Relaxed structures: SrZn2O3

In SrZn2O3, every Zn atom was replaced by Mg, Ca or Cd. Each began in the structure of SrZn2O3, and the atoms and the lattice relaxed within its symmetry.

SrMg2O3 (Immm), relaxed in LDA (VASP):
{"group": "Immm", "cell": {"a": 3.299, "b": 4.09, "c": 10.45}, "sites": [["Mg", "4j", 0, 0.5, 0.1893], ["O", "2d", 0, 0.5, 0], ["O", "4i", 0, 0, 0.1998], ["Sr", "2b", 0, 0.5, 0.5]]}

SrCa2O3 (Immm), unstable to distortion according to a learned potential, relaxed in LDA (VASP):
{"group": "Immm", "cell": {"a": 3.41, "b": 4.562, "c": 11.584}, "sites": [["Ca", "4j", 0, 0.5, 0.1868], ["O", "2d", 0, 0.5, 0], ["O", "4i", 0, 0, 0.1821], ["Sr", "2b", 0, 0.5, 0.5]]}

SrCd2O3 (Immm), unstable to distortion according to a learned potential, relaxed in LDA (VASP):
{"group": "Immm", "cell": {"a": 3.337, "b": 4.527, "c": 11.385}, "sites": [["Cd", "4j", 0, 0.5, 0.1872], ["O", "2d", 0, 0.5, 0], ["O", "4i", 0, 0, 0.1767], ["Sr", "2b", 0, 0.5, 0.5]]}

SrCd2O3 (Immm), held on the lattice of SrZn2O3, relaxed in LDA (VASP):
{"group": "Immm", "cell": {"a": 3.27, "b": 4.212, "c": 10.307}, "sites": [["Cd", "4i", 0, 0, 0.3058], ["O", "2c", 0, 0, 0.5], ["O", "4j", 0, 0.5, 0.3306], ["Sr", "2a", 0, 0, 0]]}
